Li2Sb2Se3S (Pm)

This crystal was modelled from LiSbS2 (P-1; itself made from LiAsSe2 by substitution) by replacing 75% of the S by Se in an ordered pattern.

The geometry is from PBE (our DFT code, 420 eV cutoff) under symmetry constraints. Single-point runs followed with the hybrid HSE06 (VASP). Values from the machine-learned potential PET-OMat-S and r2SCAN (our DFT code) follow a separate relaxation.

Computing times, on virtual CPUs of a shared Intel Xeon (Granite Rapids) server
Method | k-points | One run
PBE (our DFT code) | 4×4×4 | 81 s on 1 CPU
r2SCAN (our DFT code) | 4×4×4 | 70 s on 1 CPU
HSE06 (VASP) | 3×3×2 | not given
PET-OMat-S | n/a | under 1 s on 1 CPU
One run is the wall time to compute the 8-atom cell from scratch, at fixed geometry with those k-points, plus any analysis of its bands, orbitals and charges, which differs between methods.

The formation energy's elemental references include the S8 molecule.

Method | Band gap (eV) | Formation energy (eV/atom) | Volume per atom (Å³)
PBE | n/a | −0.617 | 24.20
HSE06 | 0.34 | n/a | n/a
PET-OMat-S | n/a | −0.620 | 23.77
r2SCAN | n/a | −0.708 | 24.15

At 0 K, PBE finds it unstable, with imaginary vibration at the zone centre (down to 103i cm⁻¹).

The crystal is monoclinic, Pm (No. 6), with a = 5.776 Å, b = 5.667 Å, c = 5.921 Å, β = 92.7°. Its sites are Li 1a (0.250, 0, 0.001), 1b (0.753, 1/2, 0.017); Se 1a (0.237, 0, 0.497), 1a (0.741, 0, 0.998), 1b (0.247, 1/2, 0.000); S 1b (0.781, 1/2, 0.491); Sb 1a (0.775, 0, 0.426), 1b (0.216, 1/2, 0.571). Sb has 2 S at 2.53 to 3.32 and 4 Se at 2.53 to 3.40 Å.